Relaxed structures: Zr2N

In Zr2N, one Zr atom in 16 was replaced by Sn or Hf. All runs used one cell of 24 atoms, in which the atoms and the lattice relaxed.

Sn substituting for Zr in Zr2N (P42/mnm), 1 in 16, relaxed in r2SCAN (VASP):
{"group": "Imm2", "cell": {"a": 7.587, "b": 13.265, "c": 7.751}, "sites": [["N", "2a", 0, 0, 0.0278], ["N", "2b", 0, 0.5, 0.0091], ["N", "4d", 0, 0.1377, 0.4782], ["N", "4d", 0, 0.2508, 0.9947], ["N", "4d", 0, 0.3755, 0.5028], ["Sn", "2a", 0, 0, 0.7203], ["Zr", "2a", 0, 0, 0.3075], ["Zr", "2b", 0, 0.5, 0.3023], ["Zr", "2b", 0, 0.5, 0.7082], ["Zr", "4d", 0, 0.2506, 0.7017], ["Zr", "4d", 0, 0.2547, 0.2895], ["Zr", "8e", 0.2034, 0.1236, 0.9984], ["Zr", "8e", 0.2062, 0.3751, 0.9994]]}

Sn substituting for Zr in Zr2N (P42/mnm), 1 in 16, relaxed in PBEsol (Quantum ESPRESSO):
{"group": "Imm2", "cell": {"a": 7.529, "b": 13.134, "c": 7.687}, "sites": [["N", "2a", 0, 0, 0.0275], ["N", "2b", 0, 0.5, 0.0073], ["N", "4d", 0, 0.1367, 0.4797], ["N", "4d", 0, 0.2509, 0.9946], ["N", "4d", 0, 0.3757, 0.5026], ["Sn", "2a", 0, 0, 0.7198], ["Zr", "2a", 0, 0, 0.3071], ["Zr", "2b", 0, 0.5, 0.3005], ["Zr", "2b", 0, 0.5, 0.7079], ["Zr", "4d", 0, 0.25, 0.7016], ["Zr", "4d", 0, 0.2549, 0.2897], ["Zr", "8e", 0.2033, 0.1239, 0.999], ["Zr", "8e", 0.206, 0.3748, 0.9994]]}

Sn substituting for Zr in Zr2N (P42/mnm), 1 in 16, relaxed in PBE (CP2K):
{"group": "Imm2", "cell": {"a": 7.596, "b": 13.263, "c": 7.776}, "sites": [["N", "2a", 0, 0, 0.9696], ["N", "2b", 0, 0.5, 0.9918], ["N", "4d", 0, 0.1381, 0.5224], ["N", "4d", 0, 0.2507, 0.0057], ["N", "4d", 0, 0.3757, 0.4973], ["Sn", "2a", 0, 0, 0.2797], ["Zr", "2a", 0, 0, 0.6916], ["Zr", "2b", 0, 0.5, 0.2916], ["Zr", "2b", 0, 0.5, 0.6988], ["Zr", "4d", 0, 0.2504, 0.2985], ["Zr", "4d", 0, 0.2554, 0.711], ["Zr", "8e", 0.2035, 0.1238, 0.0001], ["Zr", "8e", 0.2061, 0.3747, 0.0017]]}

Hf substituting for Zr in Zr2N (P42/mnm), 1 in 16, relaxed in r2SCAN (VASP):
{"group": "Imm2", "cell": {"a": 7.66, "b": 13.202, "c": 7.64}, "sites": [["Hf", "2a", 0, 0, 0.2976], ["N", "2a", 0, 0, 0.0044], ["N", "2b", 0, 0.5, 0.0002], ["N", "4d", 0, 0.123, 0.4974], ["N", "4d", 0, 0.2501, 0.9995], ["N", "4d", 0, 0.3748, 0.4997], ["Zr", "2a", 0, 0, 0.7052], ["Zr", "2b", 0, 0.5, 0.2967], ["Zr", "2b", 0, 0.5, 0.7038], ["Zr", "4d", 0, 0.2491, 0.703], ["Zr", "4d", 0, 0.2497, 0.2963], ["Zr", "8e", 0.2034, 0.3751, 0.9989], ["Zr", "8e", 0.2036, 0.1249, 0.0011]]}

Hf substituting for Zr in Zr2N (P42/mnm), 1 in 16, relaxed in PBEsol (Quantum ESPRESSO):
{"group": "Imm2", "cell": {"a": 7.595, "b": 13.089, "c": 7.579}, "sites": [["Hf", "2a", 0, 0, 0.297], ["N", "2a", 0, 0, 0.0036], ["N", "2b", 0, 0.5, 0.0002], ["N", "4d", 0, 0.1233, 0.498], ["N", "4d", 0, 0.2501, 0.9995], ["N", "4d", 0, 0.3749, 0.4998], ["Zr", "2a", 0, 0, 0.7052], ["Zr", "2b", 0, 0.5, 0.2964], ["Zr", "2b", 0, 0.5, 0.704], ["Zr", "4d", 0, 0.2492, 0.7032], ["Zr", "4d", 0, 0.2497, 0.296], ["Zr", "8e", 0.2037, 0.3751, 0.9991], ["Zr", "8e", 0.2038, 0.125, 0.001]]}

Hf substituting for Zr in Zr2N (P42/mnm), 1 in 16, relaxed in PBE (CP2K):
{"group": "Imm2", "cell": {"a": 7.668, "b": 13.196, "c": 7.648}, "sites": [["Hf", "2a", 0, 0, 0.297], ["N", "2a", 0, 0, 0.0044], ["N", "2b", 0, 0.5, 0.0003], ["N", "4d", 0, 0.1229, 0.4974], ["N", "4d", 0, 0.2501, 0.9994], ["N", "4d", 0, 0.3748, 0.4998], ["Zr", "2a", 0, 0, 0.7056], ["Zr", "2b", 0, 0.5, 0.2964], ["Zr", "2b", 0, 0.5, 0.7042], ["Zr", "4d", 0, 0.2491, 0.7032], ["Zr", "4d", 0, 0.2497, 0.2959], ["Zr", "8e", 0.2037, 0.375, 0.9992], ["Zr", "8e", 0.204, 0.125, 0.0009]]}
